Relaxed structures: Ga2Al2P3As

One point defect at a time was put into Ga2Al2P3As: Al vacancy; Ga vacancy; P-on-As antisite. The perfect cell has 32 atoms. Its lattice was held, and the atoms relaxed.

Ga2Al2P3As (C2), relaxed in PBEsol:
{"group": "C2", "cell": {"a": 12.315, "b": 5.507, "c": 5.507, "beta": 116.56}, "sites": [["Al", "4c", 0.1274, 0.8809, 0.8835], ["As", "2b", 0, 0.6247, 0.5], ["Ga", "4c", 0.1269, 0.369, 0.371], ["P", "2a", 0, 0.1254, 0], ["P", "4c", 0.25, 0.125, 0.7486]]}

A neutral Al vacancy in Ga2Al2P3As (C2), 32-atom cell, relaxed in PBEsol:
31
Lattice="-2.4627 5.5071 4.9259 -2.4627 -5.5071 4.9259 12.3145 0 0.0006" pbc="T T T"
P 8.734 0.616 1.294
Ga 6.861 -0.713 1.826
As 10.938 -1.927 2.222
As 4.949 0.693 2.473
Ga 3.069 -0.733 3.123
Ga 9.226 2.018 3.118
P 7.385 -2.076 3.695
P 1.24 0.684 3.676
P 7.478 3.441 3.791
Al -0.643 -0.668 4.249
Al 5.604 -3.475 4.417
Al 5.593 2.124 4.378
Al -0.659 4.883 4.367
P 9.743 -4.863 4.934
P -2.457 0.681 4.942
P 3.691 3.461 4.911
P 3.734 -2.084 4.966
Al 1.841 -3.407 5.501
Al 7.993 -0.665 5.511
Al 1.84 2.096 5.503
P -0.024 -2.062 6.111
P 6.146 0.679 6.18
P -0.005 3.454 6.168
Ga -1.828 -3.511 6.706
Ga -1.885 2.107 6.735
Ga 4.379 -0.757 6.844
As -3.675 -2.073 7.401
As 2.475 0.681 7.402
Ga 0.551 -0.704 7.992
Ga 6.745 2.032 8.033
P -1.268 0.725 8.596

A neutral Ga vacancy in Ga2Al2P3As (C2), 32-atom cell, relaxed in PBEsol:
31
Lattice="-2.4627 5.5071 4.9259 -2.4627 -5.5071 4.9259 12.3145 0 0.0006" pbc="T T T"
P 8.577 0.689 1.257
Ga 6.72 -0.702 1.856
Ga 0.68 2.02 1.853
As -1.21 -2.061 2.468
As 4.682 0.551 2.478
Ga 9.204 2.031 3.103
P 7.383 -2.065 3.692
P 1.345 0.712 3.692
P 7.365 3.405 3.681
Al -0.521 -0.618 4.334
Al 5.495 2.03 4.303
Al 5.503 -3.378 4.371
Al -0.576 4.851 4.386
P 9.843 -4.823 4.935
P 3.642 -2.019 4.863
P -2.423 0.703 4.927
P 3.719 3.461 4.921
Al 1.837 -3.404 5.499
Al 8.01 -0.644 5.495
Al 1.894 2.101 5.515
Al 7.966 4.84 5.501
P -0.004 -2.052 6.155
P 6.148 0.681 6.161
P 0.092 3.465 6.183
Ga 4.332 -0.761 6.718
Ga -1.742 2.082 6.749
As -3.689 -2.065 7.395
As 2.49 0.682 7.406
Ga 0.587 -0.712 8.018
Ga 6.744 2.036 8.022
P -1.225 0.701 8.603

A neutral P-on-As antisite in Ga2Al2P3As (C2), 32-atom cell, relaxed in PBEsol:
32
Lattice="-2.4627 5.5071 4.9259 -2.4627 -5.5071 4.9259 12.3145 0 0.0006" pbc="T T T"
P 8.599 0.688 1.247
Ga 6.76 -0.692 1.839
Ga 0.646 2.028 1.82
As -1.231 -2.064 2.463
P 4.926 0.681 2.463
Ga 3.091 -0.692 3.088
Ga 9.206 2.028 3.106
P 7.382 -2.05 3.684
P 1.252 0.688 3.679
P 7.38 3.426 3.684
Al 5.529 2.065 4.305
Al 5.551 -3.406 4.356
Al -0.586 -0.663 4.354
Al -0.614 4.856 4.352
P 9.83 -4.816 4.914
P 3.693 -2.062 4.925
P -2.441 0.691 4.938
P 3.696 3.445 4.927
Al 1.861 -3.442 5.547
Al 8.003 -0.651 5.501
Al 1.838 2.101 5.497
Al 7.975 4.844 5.499
P 6.15 0.689 6.145
P 0.009 -2.081 6.168
P 0.008 3.457 6.169
Ga 4.348 -0.725 6.752
Ga -1.801 2.042 6.771
As -3.694 -2.067 7.389
As 2.463 0.687 7.389
Ga 0.579 -0.725 8.026
Ga 6.727 2.042 8.007
P -1.224 0.689 8.633
